MnAuSe4 (P2/m)

The starting structure is a calculated one, made by putting other elements into a structure from the Materials Project or the Crystallography Open Database and relaxing it with the learned potential PET-OMat.

Method
Our DFT code relaxed the cell in PBEsol, with our DFT code's soft PAW datasets, plane waves to 420 eV, Gaussian smearing of 0.1 eV. That geometry also served for MS0 (VASP). A copy was also relaxed with the machine-learned potential PET-OMat-S.

Computing times, on virtual CPUs of a shared AMD EPYC server
Method | k-points | One run
PBEsol (our DFT code) | 7×10×5 | 98 s on 1 CPU
r2SCAN (VASP) | 7×10×5 | not given
MS0 (VASP) | 7×10×5 | not given
HSE06 (our DFT code) | 4×5×3 | 74 s on 2 CPUs
PET-OMat-S | n/a | under 1 s on 1 CPU
PBEsol+DMFT (w2dynamics) | 10×8×6 | not given
One run is the wall time to compute the 6-atom cell from scratch, at fixed geometry with those k-points, plus any analysis of its bands, orbitals and charges, which differs between methods. DMFT's k-points and times are for primitive cells, which can have fewer atoms, and one run covers its bands and all the iterations of its loop.

The formation energy's elemental references include antiferromagnetic fcc Mn. MS0 is the first meta-GGA “made simple”. The density of states is a broadened average over interpolated bands, and can be 20% or more from the value at the Fermi level itself. Bulk MnAuSe4 was computed with parallel spins. At its relaxed geometry under PBEsol, the lower of two antiparallel starts ends about 45 meV per magnetic atom higher, and no other order was tried.

Structure
The crystal is monoclinic, P2/m (No. 10), with a = 4.898 Å, b = 3.619 Å, c = 7.026 Å, β = 91.6°. Its sites are Mn 1a (0, 0, 0); Se 2m (0.218, 0, 0.309), 2n (0.705, 1/2, 0.108); Au 1f (0, 1/2, 1/2).

Properties
Property | PBEsol | PET-OMat-S | MS0
Formation energy (eV/atom) | −0.243 | −0.252 | n/a
Bulk modulus (GPa) | 43 | 28 | n/a
Density of states within 0.4 eV of E_F (states/eV per atom) | 0.40 | n/a | 0.22
Shear modulus (GPa) | 30 | 22 | n/a

Stability
At 0 K, PBEsol finds no imaginary vibration at the zone centre.